Relaxed structures: CuCo2S4

In CuCo2S4, every S atom was replaced by O, Se or Te. Each began in the structure of CuCo2S4, and the atoms and the lattice relaxed within its symmetry.

CuCo2Se4 (Fd-3m), relaxed in PBE (VASP):
{"group": "Fd-3m", "origin": 2, "cell": {"a": 10.029}, "sites": [["Co", "16d", 0, 0, 0.5], ["Cu", "8a", 0.125, 0.125, 0.125], ["Se", "32e", 0.0129, 0.0129, 0.7371]]}

CuCo2Se4 (Fd-3m), held on the lattice of CuCo2S4, relaxed in PBE (VASP):
{"group": "Fd-3m", "origin": 2, "cell": {"a": 9.479}, "sites": [["Co", "16c", 0, 0, 0], ["Cu", "8b", 0.125, 0.125, 0.625], ["Se", "32e", 0.0105, 0.0105, 0.2395]]}
